Computed properties of H2Pb2SOI2 (Cm)

This crystal was built from HPbOI (C2/m) by replacing 50% of the O by S in an ordered pattern.

Method
The geometry is from r2SCAN+rVV10 (our DFT code, 500 eV cutoff) under symmetry constraints. Single-point runs followed with G0W0@PBEsol (VASP).

Computing times, on virtual CPUs of a shared AMD EPYC server
Method | k-points | One run
r2SCAN+rVV10 (our DFT code) | 6×6×4 | 81 s on 1 CPU
r2SCAN+rVV10 (VASP) | 6×6×4 | not given
r2SCAN (VASP) | 6×6×4 | not given
HSE06 (VASP) | 4×4×2 | not given
DD-r2SCANH (VASP) | 4×4×2 | not given
G0W0@PBEsol (VASP) | 4×4×2 | not given
evGW@r2SCAN (VASP) | 3×3×2 | not given
One run is the wall time to compute the 8-atom cell from scratch, at fixed geometry with those k-points, plus any analysis of its bands, orbitals and charges, which differs between methods. One run of DD-r2SCANH (VASP) leaves out the run for its permittivity.

The G0W0@PBEsol k-mesh misses a band edge, which was reached by a step of 0.17 eV along the r2SCAN+rVV10 bands. Spin-orbit coupling is left out of the properties listed below, though the crystal holds I and Pb. The formation energy's elemental references include the I2 molecule and the S8 molecule.

Structure
The crystal is monoclinic (Cm). Its primitive cell in POSCAR format:
H2Pb2SOI2
1.0
6.9345 -2.1166 -0.0982
6.9345 2.1166 -0.0982
-4.5072 0 6.7638
H S O I Pb
2 1 1 2 2
Direct
0.1322 0.1322 0.6611
0.8773 0.8773 0.4316
0.18 0.18 0.5556
0.8018 0.8018 0.4133
0.4066 0.4066 0.1613
0.5564 0.5564 0.8184
0.2083 0.2083 0.2114
0.8374 0.8374 0.7473

Properties
Method | Band gap (eV) | Formation energy (eV/atom) | Volume per atom (Å³) | Harmonic-mean electron mass (m_e)
r2SCAN+rVV10 | 2.17 | −0.853 | 24.59 | 0.362
G0W0@PBEsol | 2.75 | n/a | n/a | n/a

In r2SCAN+rVV10 the gap is indirect; the valence edge is mainly I p and S p; the conduction edge is mainly Pb p. evGW@r2SCAN tends to overestimate gaps. The self-consistent evGW@r2SCAN in the program VASP gives a band gap of 3.24 eV. OptPBE-vdW in the program VASP disagrees on the volume per atom, giving 26.44 Å³. Local-orbital LDA in the program SIESTA has no result, as its relaxation didn't settle in 14 steps.

Stability
At 0 K, r2SCAN+rVV10 finds no imaginary vibration at the zone centre, though rVV10 in our DFT code finds almost no stiffness against one strain.